Relaxed structures: Ga4TeSe2S

In Ga4TeSe2S, every Ga atom was replaced by Al or In. Each began in the structure of Ga4TeSe2S, and the atoms and the lattice relaxed within its symmetry.

Ga4TeSe2S (P3m1), relaxed in r2SCAN+D3(BJ) (VASP):
{"group": "P3m1", "cell": {"a": 3.798, "c": 16.135}, "sites": [["Ga", "1a", 0, 0, 0.1815], ["Ga", "1a", 0, 0, 0.3323], ["Ga", "1c", "2/3", "1/3", 0.6618], ["Ga", "1c", "2/3", "1/3", 0.8122], ["S", "1a", 0, 0, 0.6016], ["Se", "1c", "2/3", "1/3", 0.1107], ["Se", "1c", "2/3", "1/3", 0.4024], ["Te", "1a", 0, 0, 0.8975]]}

Ga4TeSe2S (P3m1), relaxed in PBE+D3 (SIESTA):
{"group": "P3m1", "cell": {"a": 3.858, "c": 16.007}, "sites": [["Ga", "1a", 0, 0, 0.1808], ["Ga", "1a", 0, 0, 0.3339], ["Ga", "1c", "2/3", "1/3", 0.66], ["Ga", "1c", "2/3", "1/3", 0.813], ["S", "1a", 0, 0, 0.598], ["Se", "1c", "2/3", "1/3", 0.1078], ["Se", "1c", "2/3", "1/3", 0.4062], ["Te", "1a", 0, 0, 0.9004]]}

Al4TeSe2S (P3m1), relaxed in r2SCAN+D3(BJ) (VASP):
{"group": "P3m1", "cell": {"a": 3.78, "c": 16.511}, "sites": [["Al", "1a", 0, 0, 0.1792], ["Al", "1a", 0, 0, 0.3348], ["Al", "1c", "2/3", "1/3", 0.6582], ["Al", "1c", "2/3", "1/3", 0.8135], ["S", "1a", 0, 0, 0.6017], ["Se", "1c", "2/3", "1/3", 0.1113], ["Se", "1c", "2/3", "1/3", 0.4026], ["Te", "1a", 0, 0, 0.8986]]}

Al4TeSe2S (P3m1), relaxed in PBE+D3 (SIESTA):
{"group": "P3m1", "cell": {"a": 3.808, "c": 16.471}, "sites": [["Al", "1a", 0, 0, 0.1792], ["Al", "1a", 0, 0, 0.3348], ["Al", "1c", "2/3", "1/3", 0.6585], ["Al", "1c", "2/3", "1/3", 0.814], ["S", "1a", 0, 0, 0.5996], ["Se", "1c", "2/3", "1/3", 0.1091], ["Se", "1c", "2/3", "1/3", 0.4047], ["Te", "1a", 0, 0, 0.9003]]}

In4TeSe2S (P3m1), relaxed in r2SCAN+D3(BJ) (VASP):
{"group": "P3m1", "cell": {"a": 4.061, "c": 16.971}, "sites": [["In", "1a", 0, 0, 0.1753], ["In", "1a", 0, 0, 0.3396], ["In", "1c", "2/3", "1/3", 0.6541], ["In", "1c", "2/3", "1/3", 0.818], ["S", "1a", 0, 0, 0.5919], ["Se", "1c", "2/3", "1/3", 0.1017], ["Se", "1c", "2/3", "1/3", 0.4124], ["Te", "1a", 0, 0, 0.907]]}

In4TeSe2S (P3m1), relaxed in PBE+D3 (SIESTA):
{"group": "P3m1", "cell": {"a": 4.128, "c": 16.731}, "sites": [["In", "1a", 0, 0, 0.1738], ["In", "1a", 0, 0, 0.3415], ["In", "1c", "2/3", "1/3", 0.6524], ["In", "1c", "2/3", "1/3", 0.8198], ["S", "1a", 0, 0, 0.588], ["Se", "1c", "2/3", "1/3", 0.0978], ["Se", "1c", "2/3", "1/3", 0.4162], ["Te", "1a", 0, 0, 0.9105]]}

Al4TeSe2S (P3m1), held on the lattice of Ga4TeSe2S, relaxed in PBE+D3(BJ) (VASP):
{"group": "P3m1", "cell": {"a": 3.809, "c": 15.951}, "sites": [["Al", "1a", 0, 0, 0.1768], ["Al", "1a", 0, 0, 0.3367], ["Al", "1c", "2/3", "1/3", 0.656], ["Al", "1c", "2/3", "1/3", 0.8157], ["S", "1a", 0, 0, 0.5978], ["Se", "1c", "2/3", "1/3", 0.1059], ["Se", "1c", "2/3", "1/3", 0.4073], ["Te", "1a", 0, 0, 0.9038]]}

Al4TeSe2S (P3m1), held on the lattice of Ga4TeSe2S, relaxed in r2SCAN+D3(BJ) (VASP):
{"group": "P3m1", "cell": {"a": 3.797, "c": 16.129}, "sites": [["Al", "1a", 0, 0, 0.1779], ["Al", "1a", 0, 0, 0.3366], ["Al", "1c", "2/3", "1/3", 0.6563], ["Al", "1c", "2/3", "1/3", 0.8146], ["S", "1a", 0, 0, 0.5996], ["Se", "1c", "2/3", "1/3", 0.1093], ["Se", "1c", "2/3", "1/3", 0.405], ["Te", "1a", 0, 0, 0.9008]]}

Al4TeSe2S (P3m1), held on the lattice of Ga4TeSe2S, relaxed in PBE+D3 (SIESTA):
{"group": "P3m1", "cell": {"a": 3.858, "c": 16.006}, "sites": [["Al", "1a", 0, 0, 0.178], ["Al", "1a", 0, 0, 0.3374], ["Al", "1c", "2/3", "1/3", 0.6556], ["Al", "1c", "2/3", "1/3", 0.8149], ["S", "1a", 0, 0, 0.5973], ["Se", "1c", "2/3", "1/3", 0.108], ["Se", "1c", "2/3", "1/3", 0.4071], ["Te", "1a", 0, 0, 0.9017]]}
